Relaxed structures: Sc5AgS8

In Sc5AgS8, every Sc atom was replaced by Al, Ga or La. Each began in the structure of Sc5AgS8, and the atoms and the lattice relaxed within its symmetry.

Sc5AgS8 (F-43m), relaxed in LDA (CP2K):
{"group": "F-43m", "cell": {"a": 10.507}, "sites": [["Ag", "4a", 0, 0, 0], ["S", "16e", 0.1168, 0.1168, 0.3832], ["S", "16e", 0.1337, 0.1337, 0.8663], ["Sc", "4c", 0.25, 0.25, 0.25], ["Sc", "16e", 0.1298, 0.1298, 0.6298]]}

Al5AgS8 (F-43m), relaxed in r2SCAN (our DFT code):
{"group": "F-43m", "cell": {"a": 10.121}, "sites": [["Ag", "4a", 0, 0, 0], ["Al", "4c", 0.25, 0.25, 0.25], ["Al", "16e", 0.1318, 0.1318, 0.6318], ["S", "16e", 0.1168, 0.1168, 0.3832], ["S", "16e", 0.1368, 0.1368, 0.8632]]}

Al5AgS8 (F-43m), relaxed in PBEsol (our DFT code):
{"group": "F-43m", "cell": {"a": 10.073}, "sites": [["Ag", "4a", 0, 0, 0], ["Al", "4c", 0.25, 0.25, 0.25], ["Al", "16e", 0.1314, 0.1314, 0.6314], ["S", "16e", 0.1163, 0.1163, 0.3837], ["S", "16e", 0.1362, 0.1362, 0.8638]]}

Al5AgS8 (F-43m), relaxed in LDA (CP2K):
{"group": "F-43m", "cell": {"a": 9.997}, "sites": [["Ag", "4a", 0, 0, 0], ["Al", "4c", 0.25, 0.25, 0.25], ["Al", "16e", 0.1316, 0.1316, 0.6316], ["S", "16e", 0.1163, 0.1163, 0.3837], ["S", "16e", 0.1362, 0.1362, 0.8638]]}

Ga5AgS8 (F-43m), unstable to distortion according to a learned potential, relaxed in PBEsol (our DFT code):
{"group": "F-43m", "cell": {"a": 10.2}, "sites": [["Ag", "4a", 0, 0, 0], ["Ga", "4c", 0.25, 0.25, 0.25], ["Ga", "16e", 0.1316, 0.1316, 0.6316], ["S", "16e", 0.1166, 0.1166, 0.3834], ["S", "16e", 0.1352, 0.1352, 0.8648]]}

Ga5AgS8 (F-43m), unstable to distortion according to a learned potential, relaxed in LDA (CP2K):
{"group": "F-43m", "cell": {"a": 10.132}, "sites": [["Ag", "4a", 0, 0, 0], ["Ga", "4c", 0.25, 0.25, 0.25], ["Ga", "16e", 0.1314, 0.1314, 0.6314], ["S", "16e", 0.1166, 0.1166, 0.3834], ["S", "16e", 0.1351, 0.1351, 0.8649]]}

La5AgS8 (F-43m), relaxed in PBEsol (our DFT code):
{"group": "F-43m", "cell": {"a": 11.765}, "sites": [["Ag", "4a", 0, 0, 0], ["La", "4c", 0.25, 0.25, 0.25], ["La", "16e", 0.1284, 0.1284, 0.6284], ["S", "16e", 0.1157, 0.1157, 0.3843], ["S", "16e", 0.13, 0.13, 0.87]]}

La5AgS8 (F-43m), relaxed in LDA (CP2K):
{"group": "F-43m", "cell": {"a": 11.699}, "sites": [["Ag", "4a", 0, 0, 0], ["La", "4c", 0.25, 0.25, 0.25], ["La", "16e", 0.1286, 0.1286, 0.6286], ["S", "16e", 0.1155, 0.1155, 0.3845], ["S", "16e", 0.1291, 0.1291, 0.8709]]}

Ga5AgS8 (F-43m), held on the lattice of Sc5AgS8, relaxed in r2SCAN (our DFT code):
{"group": "F-43m", "cell": {"a": 10.731}, "sites": [["Ag", "4a", 0, 0, 0], ["Ga", "4c", 0.25, 0.25, 0.25], ["Ga", "16e", 0.1341, 0.1341, 0.6341], ["S", "16e", 0.1169, 0.1169, 0.3831], ["S", "16e", 0.1377, 0.1377, 0.8623]]}

Ga5AgS8 (F-43m), held on the lattice of Sc5AgS8, relaxed in PBEsol (our DFT code):
{"group": "F-43m", "cell": {"a": 10.613}, "sites": [["Ag", "4a", 0, 0, 0], ["Ga", "4c", 0.25, 0.25, 0.25], ["Ga", "16e", 0.1332, 0.1332, 0.6332], ["S", "16e", 0.1161, 0.1161, 0.3839], ["S", "16e", 0.1366, 0.1366, 0.8634]]}

Ga5AgS8 (F-43m), held on the lattice of Sc5AgS8, relaxed in LDA (CP2K):
{"group": "F-43m", "cell": {"a": 10.508}, "sites": [["Ag", "4a", 0, 0, 0], ["Ga", "4c", 0.25, 0.25, 0.25], ["Ga", "16e", 0.1328, 0.1328, 0.6328], ["S", "16e", 0.1161, 0.1161, 0.3839], ["S", "16e", 0.1364, 0.1364, 0.8636]]}
